Relaxed structures: CoNi2Cu

Biaxial strain was applied to CoNi2Cu in the (001) plane. Positive strain is tensile. Indices refer to the conventional cell of the ordered crystal (C2/m). The atoms and the rest of the lattice relaxed, so that the only stress is the imposed one.

CoNi2Cu (C2/m), -2% biaxial strain in the (001) plane, spin-polarized, relaxed in PBEsol (VASP):
{"group": "C2/m", "cell": {"a": 7.99, "b": 2.402, "c": 4.375, "beta": 98.26}, "sites": [["Co", "2c", 0, 0, 0.5], ["Cu", "2b", 0, 0.5, 0], ["Ni", "4i", 0.2484, 0.5, 0.7446]]}

CoNi2Cu (C2/m), -1% biaxial strain in the (001) plane, spin-polarized, relaxed in PBEsol (VASP):
{"group": "C2/m", "cell": {"a": 8.071, "b": 2.426, "c": 4.338, "beta": 98.88}, "sites": [["Co", "2c", 0, 0, 0.5], ["Cu", "2b", 0, 0.5, 0], ["Ni", "4i", 0.2483, 0.5, 0.745]]}

CoNi2Cu (C2/m), +1% biaxial strain in the (001) plane, spin-polarized, relaxed in PBEsol (VASP):
{"group": "C2/m", "cell": {"a": 8.235, "b": 2.475, "c": 4.27, "beta": 100.3}, "sites": [["Co", "2c", 0, 0, 0.5], ["Cu", "2b", 0, 0.5, 0], ["Ni", "4i", 0.2479, 0.5, 0.7457]]}

CoNi2Cu (C2/m), +2% biaxial strain in the (001) plane, spin-polarized, relaxed in PBEsol (VASP):
{"group": "C2/m", "cell": {"a": 8.317, "b": 2.5, "c": 4.238, "beta": 101.15}, "sites": [["Co", "2c", 0, 0, 0.5], ["Cu", "2b", 0, 0.5, 0], ["Ni", "4i", 0.2478, 0.5, 0.7459]]}

CoNi2Cu (C2/m), +2% biaxial strain in the (001) plane, other dimensions held, spin-polarized, relaxed in PBEsol (VASP):
{"group": "C2/m", "cell": {"a": 8.316, "b": 2.5, "c": 4.305, "beta": 99.73}, "sites": [["Co", "2c", 0, 0, 0.5], ["Cu", "2b", 0, 0.5, 0], ["Ni", "4i", 0.2478, 0.5, 0.7452]]}
